Relaxed structures: Y2Pt4AgAl3

The amount of Zn in Y2Pt4AgAl3 was varied, by putting it in place of one Al atom (8-fold site) in cells of 50 and 20 atoms. In each cell the atoms and the lattice relaxed.

Y2Pt4AgAl3 (P-4m2), relaxed in PBEsol (VASP):
{"group": "P-4m2", "cell": {"a": 4.014, "c": 11.308}, "sites": [["Ag", "1c", 0.5, 0.5, 0.5], ["Al", "1d", 0, 0, 0.5], ["Al", "2g", 0, 0.5, 0.8725], ["Pt", "1a", 0, 0, 0], ["Pt", "1b", 0.5, 0.5, 0], ["Pt", "2g", 0, 0.5, 0.6591], ["Y", "2g", 0, 0.5, 0.2546]]}

Zn substituting for Al (8-fold site) in Y2Pt4AgAl3 (P-4m2), 6.67% Zn, relaxed in r2SCAN (VASP):
{"group": "P-4", "cell": {"a": 9.072, "c": 11.265}, "sites": [["Ag", "1d", 0.5, 0.5, 0.5], ["Ag", "4h", 0.0984, 0.7041, 0.5002], ["Al", "2g", 0, 0.5, 0.8726], ["Al", "4h", 0.1002, 0.2, 0.1251], ["Al", "4h", 0.2004, 0.401, 0.5013], ["Al", "4h", 0.2998, 0.6003, 0.1265], ["Pt", "1a", 0, 0, 0], ["Pt", "1c", 0.5, 0.5, 0], ["Pt", "2g", 0, 0.5, 0.6574], ["Pt", "4h", 0.1, 0.6995, 0.9998], ["Pt", "4h", 0.1034, 0.207, 0.3386], ["Pt", "4h", 0.2, 0.4003, 0.9994], ["Pt", "4h", 0.2983, 0.5999, 0.3419], ["Y", "2g", 0, 0.5, 0.2505], ["Y", "4h", 0.0989, 0.1981, 0.7457], ["Y", "4h", 0.3006, 0.5993, 0.7482], ["Zn", "1b", 0, 0, 0.5]]}

Zn substituting for Al (8-fold site) in Y2Pt4AgAl3 (P-4m2), 6.67% Zn, relaxed in PBEsol (VASP):
{"group": "P-4", "cell": {"a": 8.966, "c": 11.324}, "sites": [["Ag", "1d", 0.5, 0.5, 0.5], ["Ag", "4h", 0.0989, 0.7034, 0.5], ["Al", "2g", 0, 0.5, 0.8715], ["Al", "4h", 0.0999, 0.1997, 0.1269], ["Al", "4h", 0.2005, 0.4017, 0.5009], ["Al", "4h", 0.2997, 0.6008, 0.1276], ["Pt", "1a", 0, 0, 0], ["Pt", "1c", 0.5, 0.5, 0], ["Pt", "2g", 0, 0.5, 0.6579], ["Pt", "4h", 0.0999, 0.6997, 0.9996], ["Pt", "4h", 0.1033, 0.2067, 0.339], ["Pt", "4h", 0.1999, 0.4002, 0.9999], ["Pt", "4h", 0.2989, 0.6, 0.3412], ["Y", "2g", 0, 0.5, 0.2521], ["Y", "4h", 0.0988, 0.198, 0.7428], ["Y", "4h", 0.3006, 0.5995, 0.7469], ["Zn", "1b", 0, 0, 0.5]]}

Zn substituting for Al (8-fold site) in Y2Pt4AgAl3 (P-4m2), 16.7% Zn, relaxed in r2SCAN (VASP):
{"group": "I-42m", "cell": {"a": 5.707, "c": 22.768}, "sites": [["Ag", "4c", 0, 0.5, 0], ["Al", "2b", 0, 0, 0.5], ["Al", "8i", 0.2459, 0.2459, 0.6869], ["Pt", "4d", 0, 0.5, 0.25], ["Pt", "4e", 0, 0, 0.2481], ["Pt", "8i", 0.2386, 0.2386, 0.5809], ["Y", "8i", 0.2432, 0.2432, 0.8774], ["Zn", "2a", 0, 0, 0]]}

Zn substituting for Al (8-fold site) in Y2Pt4AgAl3 (P-4m2), 16.7% Zn, relaxed in PBEsol (VASP):
{"group": "I-42m", "cell": {"a": 5.64, "c": 22.876}, "sites": [["Ag", "4c", 0, 0.5, 0], ["Al", "2b", 0, 0, 0.5], ["Al", "8i", 0.2425, 0.2425, 0.6863], ["Pt", "4d", 0, 0.5, 0.25], ["Pt", "4e", 0, 0, 0.2466], ["Pt", "8i", 0.2365, 0.2365, 0.5809], ["Y", "8i", 0.2398, 0.2398, 0.8783], ["Zn", "2a", 0, 0, 0]]}
